Relaxed structures: Ga3PAs2

Films of Ga3PAs2 with (11-20) faces were cut to different thicknesses. Each has the bulk's composition, and bare surfaces. Indices refer to the conventional cell of the ordered crystal (P3m1). On the cubic axes of the simpler crystal in which P and As aren't told apart, (11-20) is of the type {110}. The in-plane lattice was held at the bulk's, and all atoms relaxed.

The (11-20) surface of Ga3PAs2 (P3m1), 3.9 Å film, relaxed in PBEsol:
12
Lattice="9.6716 0 0 0 6.8401 0 0 0 14.9747" pbc="T T F"
As 8.758 1.333 6.205
As 5.508 5.852 6.21
P 2.291 3.595 6.383
Ga 6.567 0.969 7.196
Ga 0.149 3.262 7.232
Ga 3.324 5.509 7.216
Ga 0.149 6.682 7.743
Ga 3.324 2.089 7.759
Ga 6.567 4.389 7.779
P 2.291 0.175 8.592
As 5.508 2.432 8.765
As 8.758 4.753 8.77

The (11-20) surface of Ga3PAs2 (P3m1), 5.9 Å film, relaxed in PBEsol:
18
Lattice="9.6716 0 0 0 6.8401 0 0 0 16.9494" pbc="T T F"
As 8.926 1.102 6.225
As 5.613 5.666 6.221
P 2.425 3.431 6.364
Ga 6.579 0.964 6.839
Ga 0.163 3.253 6.863
Ga 3.292 5.529 6.907
P 2.306 0.167 8.475
Ga 9.589 0.224 8.475
As 5.517 2.44 8.475
Ga 3.04 2.458 8.475
As 8.748 4.741 8.475
Ga 6.268 4.797 8.475
Ga 3.292 5.529 10.042
Ga 6.579 0.964 10.111
Ga 0.163 3.253 10.087
P 2.425 3.431 10.585
As 8.926 1.102 10.724
As 5.613 5.666 10.729

The (11-20) surface of Ga3PAs2 (P3m1), 7.9 Å film, relaxed in PBEsol:
24
Lattice="9.6716 0 0 0 6.8401 0 0 0 18.9242" pbc="T T F"
As 8.915 1.111 6.185
As 5.611 5.668 6.19
P 2.436 3.427 6.384
Ga 6.604 0.915 6.928
Ga 0.197 3.2 6.956
Ga 3.336 5.488 7.023
Ga 9.639 0.135 8.332
Ga 6.355 4.693 8.329
Ga 3.089 2.382 8.402
P 2.333 0.117 8.532
As 5.547 2.386 8.528
As 8.803 4.679 8.528
As 8.803 1.259 10.396
P 2.333 3.537 10.392
As 5.547 5.806 10.396
Ga 3.089 5.802 10.522
Ga 6.355 1.273 10.596
Ga 9.639 3.555 10.592
Ga 3.336 2.068 11.901
Ga 6.604 4.335 11.996
Ga 0.197 6.62 11.968
P 2.436 0.007 12.54
As 5.611 2.248 12.735
As 8.915 4.531 12.739

The (11-20) surface of Ga3PAs2 (P3m1), 9.9 Å film, relaxed in PBEsol:
30
Lattice="9.6716 0 0 0 6.8401 0 0 0 20.8989" pbc="T T F"
As 8.948 1.07 6.202
As 5.632 5.629 6.21
P 2.463 3.399 6.415
Ga 6.625 0.888 6.892
Ga 0.214 3.174 6.928
Ga 3.355 5.468 7.021
Ga 9.651 0.123 8.377
Ga 6.35 4.682 8.378
P 2.341 0.112 8.514
Ga 3.098 2.376 8.459
As 5.554 2.374 8.461
As 8.801 4.674 8.461
Ga 6.403 1.225 10.449
As 8.855 1.205 10.449
P 2.365 3.495 10.449
Ga 9.664 3.515 10.449
Ga 3.093 5.778 10.449
As 5.557 5.765 10.449
P 2.341 0.112 12.385
Ga 3.098 2.376 12.439
As 5.554 2.374 12.437
As 8.801 4.674 12.438
Ga 9.651 0.123 12.522
Ga 6.35 4.682 12.521
Ga 3.355 5.468 13.878
Ga 6.625 0.888 14.007
Ga 0.214 3.174 13.971
P 2.463 3.399 14.484
As 8.948 1.07 14.697
As 5.632 5.629 14.689
